Relaxed structures: In4Se3S

In a sheet of In4Se3S, one S atom in 4 (site 2 of 2) was replaced by P or Cl. All runs used one cell of 32 atoms, in which the atoms and the in-plane lattice relaxed.

A sheet of In4Se3S, relaxed in r2SCAN:
32
Lattice="13.8395 0 0 0 7.9978 0 0 0 18.4438" pbc="T T F"
Se 2.257 0 6.503
Se 5.813 1.999 6.517
Se 2.257 3.999 6.503
Se 5.813 5.998 6.517
S 9.273 0 6.714
S 12.64 1.999 6.701
S 9.273 3.999 6.714
S 12.64 5.998 6.701
In 6.977 0 7.805
In 13.781 0 7.799
In 3.461 1.999 7.762
In 10.377 1.999 7.841
In 6.977 3.999 7.805
In 13.781 3.999 7.799
In 3.461 5.998 7.762
In 10.377 5.998 7.841
In 6.93 0 10.601
In 13.824 0 10.597
In 3.461 1.999 10.56
In 10.373 1.999 10.638
In 6.93 3.999 10.601
In 13.824 3.999 10.597
In 3.461 5.998 10.56
In 10.373 5.998 10.638
Se 2.31 0 11.846
Se 2.31 3.999 11.846
Se 9.218 0 11.92
Se 5.756 1.999 11.865
Se 12.692 1.999 11.901
Se 9.218 3.999 11.92
Se 5.756 5.998 11.865
Se 12.692 5.998 11.901

A sheet of In4Se3S, relaxed in PBEsol:
32
Lattice="13.7028 0 0 0 7.9207 0 0 0 18.4438" pbc="T T F"
Se 2.236 0 6.497
Se 5.756 1.98 6.51
Se 2.236 3.96 6.497
Se 5.756 5.941 6.51
S 9.181 0 6.703
S 12.516 1.98 6.69
S 9.181 3.96 6.703
S 12.516 5.941 6.69
In 6.908 0 7.818
In 13.645 0 7.81
In 3.428 1.98 7.775
In 6.908 3.96 7.818
In 13.645 3.96 7.81
In 3.428 5.941 7.775
In 10.274 1.98 7.85
In 10.274 5.941 7.85
In 3.426 1.98 10.549
In 3.426 5.941 10.549
In 6.861 0 10.591
In 13.687 0 10.585
In 10.27 1.98 10.625
In 6.861 3.96 10.591
In 13.687 3.96 10.585
In 10.27 5.941 10.625
Se 2.288 0 11.855
Se 9.127 0 11.928
Se 5.699 1.98 11.875
Se 12.568 1.98 11.908
Se 2.288 3.96 11.855
Se 9.127 3.96 11.928
Se 5.699 5.941 11.875
Se 12.568 5.941 11.908

P substituting for S (site 2 of 2) in a sheet of In4Se3S, 1 in 4, spin-polarized, relaxed in r2SCAN:
32
Lattice="13.9184 0 0 0 8.043 0 0 0 18.4438" pbc="T T F"
Se 2.322 4.043 6.528
Se 5.845 6.032 6.535
Se 2.322 8.022 6.528
Se 5.846 2.011 6.552
S 9.274 4.042 6.725
S 12.712 6.032 6.705
S 9.274 8.022 6.725
P 12.715 2.011 6.789
In 13.881 4.035 7.747
In 13.881 8.03 7.747
In 3.483 2.011 7.778
In 10.396 2.011 7.775
In 6.993 4.031 7.829
In 3.512 6.032 7.799
In 10.431 6.032 7.825
In 6.993 8.034 7.829
In 3.485 2.011 10.576
In 10.398 2.011 10.599
In 0.009 4.043 10.567
In 6.958 4.026 10.624
In 3.495 6.032 10.593
In 10.429 6.032 10.621
In 0.009 8.022 10.567
In 6.958 8.038 10.624
Se 12.76 2.011 11.796
Se 2.323 0.002 11.85
Se 5.789 2.011 11.879
Se 2.323 4.02 11.85
Se 9.276 4.024 11.903
Se 5.794 6.032 11.899
Se 12.764 6.032 11.87
Se 9.276 8.041 11.903

P substituting for S (site 2 of 2) in a sheet of In4Se3S, 1 in 4, spin-polarized, relaxed in PBEsol:
32
Lattice="13.7885 0 0 0 7.9713 0 0 0 18.4438" pbc="T T F"
Se 2.306 4.008 6.531
Se 5.79 5.978 6.538
Se 2.306 7.948 6.531
Se 5.793 1.993 6.552
P 12.596 1.993 6.744
S 9.182 4.007 6.721
S 12.592 5.978 6.707
S 9.182 7.95 6.721
In 13.745 0.002 7.746
In 13.745 3.984 7.746
In 3.454 1.993 7.796
In 10.313 1.993 7.771
In 6.926 3.995 7.849
In 3.482 5.978 7.823
In 10.328 5.978 7.835
In 6.926 7.962 7.849
In 0.017 4.014 10.546
In 0.017 7.943 10.546
In 3.457 1.993 10.57
In 10.286 1.993 10.576
In 6.89 3.991 10.621
In 3.466 5.978 10.591
In 10.325 5.978 10.608
In 6.89 7.966 10.621
Se 12.639 1.993 11.771
Se 2.302 0.003 11.862
Se 5.735 1.993 11.897
Se 2.302 3.983 11.862
Se 9.19 3.988 11.912
Se 5.742 5.978 11.918
Se 12.643 5.978 11.868
Se 9.19 7.969 11.912

Cl substituting for S (site 2 of 2) in a sheet of In4Se3S, 1 in 4, relaxed in r2SCAN:
32
Lattice="13.9038 0 0 0 8.0589 0 0 0 18.4438" pbc="T T F"
Se 5.821 2.015 6.505
Se 2.259 4.035 6.501
Se 5.846 6.044 6.485
Se 2.259 8.053 6.501
Cl 12.629 2.015 6.75
S 9.307 4.032 6.683
S 12.699 6.044 6.664
S 9.307 8.056 6.683
In 3.461 2.015 7.749
In 3.484 6.044 7.748
In 6.991 4.032 7.77
In 10.421 6.044 7.809
In 6.991 8.056 7.77
In 10.23 2.015 7.887
In 0.019 4.2 7.882
In 0.019 7.888 7.882
In 6.963 0 10.57
In 3.482 2.015 10.554
In 6.963 4.03 10.57
In 3.473 6.044 10.551
In 10.429 6.044 10.617
In 10.438 2.015 10.673
In 0.02 4.089 10.673
In 0.02 7.999 10.673
Se 5.799 2.015 11.824
Se 5.798 6.044 11.826
Se 2.366 0.003 11.866
Se 12.785 2.015 11.866
Se 2.366 4.026 11.866
Se 9.263 4.038 11.885
Se 9.263 8.05 11.885
Se 12.704 6.044 11.969

Cl substituting for S (site 2 of 2) in a sheet of In4Se3S, 1 in 4, relaxed in PBEsol:
32
Lattice="13.7612 0 0 0 7.9869 0 0 0 18.4438" pbc="T T F"
Se 5.761 1.997 6.495
Se 2.236 3.999 6.489
Se 5.787 5.99 6.479
Se 2.236 7.982 6.489
S 12.565 5.99 6.645
S 9.213 -0.001 6.67
S 9.213 3.994 6.67
Cl 12.521 1.997 6.81
In 3.426 1.997 7.758
In 6.921 3.994 7.78
In 3.447 5.99 7.755
In 10.311 5.99 7.812
In 6.921 7.986 7.78
In 10.112 1.997 7.907
In 0.025 4.182 7.895
In 0.025 7.798 7.895
In 3.443 1.997 10.539
In 3.432 5.99 10.534
In 6.892 0.001 10.556
In 6.892 3.993 10.556
In 10.32 5.99 10.598
In 10.322 1.997 10.669
In 0.021 4.059 10.662
In 0.021 7.922 10.662
Se 5.737 1.997 11.83
Se 5.736 5.99 11.827
Se 2.346 0.003 11.874
Se 12.656 1.997 11.865
Se 2.346 3.99 11.874
Se 9.166 4.009 11.896
Se 9.166 7.972 11.896
Se 12.569 5.99 11.975
